Relaxed structures: ZrWO5

Hydrostatic pressure was applied to ZrWO5. The atoms and the lattice relaxed at each pressure.

ZrWO5 (I4mm), at 5 GPa, relaxed in PBEsol (Quantum ESPRESSO):
{"group": "I4mm", "cell": {"a": 5.278, "c": 9.422}, "sites": [["O", "2a", 0, 0, 0.9922], ["O", "8c", 0.2397, 0.2397, 0.7512], ["W", "2a", 0, 0, 0.8017], ["Zr", "2a", 0, 0, 0.2013]]}

ZrWO5 (I4mm), at 10 GPa, relaxed in PBEsol (Quantum ESPRESSO) (doubtful):
{"group": "I4mm", "cell": {"a": 5.333, "c": 8.519}, "sites": [["O", "2a", 0, 0, 0.0034], ["O", "8c", 0.2369, 0.2369, 0.7423], ["W", "2a", 0, 0, 0.7962], ["Zr", "2a", 0, 0, 0.2309]]}

ZrWO5 (I4mm), at 15 GPa, relaxed in PBEsol (Quantum ESPRESSO):
{"group": "I4mm", "cell": {"a": 5.253, "c": 7.34}, "sites": [["O", "2a", 0, 0, 0.0196], ["O", "8c", 0.2414, 0.2414, 0.7257], ["W", "2a", 0, 0, 0.7864], ["Zr", "2a", 0, 0, 0.2912]]}

ZrWO5 (I4mm), at 20 GPa, relaxed in PBEsol (Quantum ESPRESSO):
{"group": "I4mm", "cell": {"a": 5.186, "c": 7.078}, "sites": [["O", "2a", 0, 0, 0.0236], ["O", "8c", 0.2438, 0.2438, 0.7212], ["W", "2a", 0, 0, 0.7845], ["Zr", "2a", 0, 0, 0.307]]}

ZrWO5 (I4mm), at 20 GPa, relaxed in r2SCAN (VASP):
{"group": "I4mm", "cell": {"a": 5.207, "c": 7.12}, "sites": [["O", "2a", 0, 0, 0.0223], ["O", "8c", 0.2424, 0.2424, 0.7221], ["W", "2a", 0, 0, 0.7856], ["Zr", "2a", 0, 0, 0.3039]]}
